Relaxed structures: FeVO4

In FeVO4, every Fe atom was replaced by Co, Ga or In. Each began in the structure of FeVO4, and the atoms and the lattice relaxed within its symmetry.

CoVO4 (Cmmm), unstable to distortion according to a learned potential, relaxed in PBE (Quantum ESPRESSO):
{"group": "Cmmm", "cell": {"a": 6.23, "b": 6.312, "c": 2.837}, "sites": [["Co", "2c", 0, 0.5, 0.5], ["O", "4g", 0.1963, 0.5, 0], ["O", "4j", 0, 0.1989, 0.5], ["V", "2a", 0, 0, 0]]}

InVO4 (Cmmm), held on the lattice of FeVO4, relaxed in PBE (Quantum ESPRESSO):
{"group": "Cmmm", "cell": {"a": 6.281, "b": 6.41, "c": 2.831}, "sites": [["In", "2c", 0, 0.5, 0.5], ["O", "4g", 0.2229, 0.5, 0], ["O", "4j", 0, 0.1845, 0.5], ["V", "2a", 0, 0, 0]]}
